Relaxed structures: HgSe

The amount of Al in HgSe was varied, by putting it in place of one Hg atom in cells of 54, 32 and 16 atoms. In each cell the atoms and the lattice relaxed.

Al substituting for Hg in HgSe (F-43m), 3.7% Al, relaxed in PBEsol:
{"group": "F-43m", "cell": {"a": 18.383}, "sites": [["Al", "4a", 0, 0, 0], ["Hg", "16e", 0.1669, 0.1669, 0.3331], ["Hg", "16e", 0.1674, 0.1674, 0.6674], ["Hg", "24f", 0, 0, 0.3349], ["Hg", "48h", 0.0018, 0.1661, 0.1661], ["Se", "4c", 0.25, 0.25, 0.25], ["Se", "16e", 0.0768, 0.0768, 0.9232], ["Se", "16e", 0.0838, 0.0838, 0.5838], ["Se", "24g", 0.0822, 0.25, 0.75], ["Se", "48h", 0.083, 0.083, 0.2507]]}

Al substituting for Hg in HgSe (F-43m), 6.25% Al, relaxed in PBEsol:
{"group": "I-43m", "cell": {"a": 12.243}, "sites": [["Al", "2a", 0, 0, 0], ["Hg", "6b", 0, 0, 0.5], ["Hg", "24g", 0.0039, 0.248, 0.248], ["Se", "8c", 0.1151, 0.1151, 0.8849], ["Se", "24g", 0.1227, 0.3732, 0.6268]]}

Al substituting for Hg in HgSe (F-43m), 12.5% Al, relaxed in PBEsol:
{"group": "F-43m", "cell": {"a": 12.221}, "sites": [["Al", "4a", 0, 0, 0], ["Hg", "4b", 0, 0, 0.5], ["Hg", "24g", 0.0032, 0.25, 0.25], ["Se", "16e", 0.1168, 0.1168, 0.8832], ["Se", "16e", 0.1239, 0.1239, 0.3761]]}
